Relaxed structures: PdTi2Ge2

Films of PdTi2Ge2 with (100) faces were cut to different thicknesses. Each has the bulk's composition, and bare surfaces. Indices refer to the conventional cell of the ordered crystal (P4/mbm). The in-plane lattice was held at the bulk's, and all atoms relaxed.

The (100) surface of PdTi2Ge2 (P4/mbm), 6.4 Å film, relaxed in r2SCAN (VASP):
10
Lattice="6.4508 0 0 0 3.7816 0 0 0 18.3763" pbc="T T F"
Ge 0.899 1.891 6.507
Ti 5.457 0 6.652
Pd 3.149 1.891 7.709
Ge 5.53 1.891 8.359
Ti 1.092 0 8.555
Ti 4.317 0 9.821
Ge 2.305 1.891 10.018
Pd 6.374 1.891 10.667
Ti 2.232 0 11.724
Ge 4.124 1.891 11.87

The (100) surface of PdTi2Ge2 (P4/mbm), 6.4 Å film, relaxed in PBEsol (GPAW):
10
Lattice="6.4075 0 0 0 3.7616 0 0 0 18.3763" pbc="T T F"
Ge 0.894 1.881 6.523
Ti 5.346 0 6.692
Pd 3.167 1.881 7.683
Ge 5.53 1.881 8.397
Ti 1.081 0 8.596
Ti 4.285 0 9.78
Ge 2.327 1.881 9.979
Pd 6.371 1.881 10.694
Ti 2.142 0 11.684
Ge 4.098 1.881 11.853

The (100) surface of PdTi2Ge2 (P4/mbm), 9.6 Å film, relaxed in r2SCAN (VASP):
15
Lattice="6.4508 0 0 0 3.7816 0 0 0 21.5805" pbc="T T F"
Ge 0.87 1.891 6.519
Ti 5.386 0 6.681
Pd 3.21 1.891 7.654
Ge 5.602 1.891 8.425
Ti 1.114 0 8.54
Ti 4.313 0 9.677
Ge 2.329 1.891 9.958
Pd 0 1.891 10.79
Ge 4.122 1.891 11.622
Ti 2.138 0 11.904
Ti 5.337 0 13.04
Ge 0.848 1.891 13.156
Pd 3.241 1.891 13.926
Ti 1.065 0 14.899
Ge 5.581 1.891 15.062

The (100) surface of PdTi2Ge2 (P4/mbm), 9.6 Å film, relaxed in PBEsol (GPAW):
15
Lattice="6.4075 0 0 0 3.7616 0 0 0 21.5805" pbc="T T F"
Ge 0.862 1.881 6.534
Ti 5.288 0 6.718
Pd 3.19 1.881 7.656
Ge 5.569 1.881 8.446
Ti 1.091 0 8.571
Ti 4.277 0 9.689
Ge 2.311 1.881 9.95
Pd 0 1.881 10.79
Ge 4.097 1.881 11.631
Ti 2.131 0 11.892
Ti 5.317 0 13.01
Ge 0.839 1.881 13.134
Pd 3.218 1.881 13.924
Ti 1.12 0 14.863
Ge 5.546 1.881 15.047

The (100) surface of PdTi2Ge2 (P4/mbm), 12.8 Å film, relaxed in r2SCAN (VASP):
20
Lattice="6.4508 0 0 0 3.7816 0 0 0 24.7848" pbc="T T F"
Ge 0.872 1.891 6.513
Ti 5.403 0 6.662
Pd 3.19 1.891 7.642
Ge 5.583 1.891 8.404
Ti 1.093 0 8.544
Ti 4.322 0 9.665
Ge 2.341 1.891 9.952
Pd 6.446 1.891 10.756
Ge 4.103 1.891 11.649
Ti 2.128 0 11.872
Ti 5.354 0 12.912
Ge 0.877 1.891 13.136
Pd 3.22 1.891 14.029
Ge 5.566 1.891 14.832
Ti 1.097 0 15.12
Ti 4.318 0 16.241
Ge 2.357 1.891 16.38
Pd 6.415 1.891 17.143
Ti 2.178 0 18.123
Ge 4.097 1.891 18.272

The (100) surface of PdTi2Ge2 (P4/mbm), 12.8 Å film, relaxed in PBEsol (GPAW):
20
Lattice="6.4075 0 0 0 3.7616 0 0 0 24.7848" pbc="T T F"
Ge 0.869 1.881 6.536
Ti 5.306 0 6.706
Pd 3.183 1.881 7.654
Ge 5.56 1.881 8.437
Ti 1.079 0 8.583
Ti 4.296 0 9.686
Ge 2.327 1.881 9.952
Pd 0 1.881 10.772
Ge 4.085 1.881 11.658
Ti 2.128 0 11.866
Ti 5.332 0 12.919
Ge 0.881 1.881 13.126
Pd 3.203 1.881 14.013
Ge 5.53 1.881 14.833
Ti 1.093 0 15.099
Ti 4.283 0 16.201
Ge 2.357 1.881 16.348
Pd 6.386 1.881 17.131
Ti 2.103 0 18.079
Ge 4.073 1.881 18.248
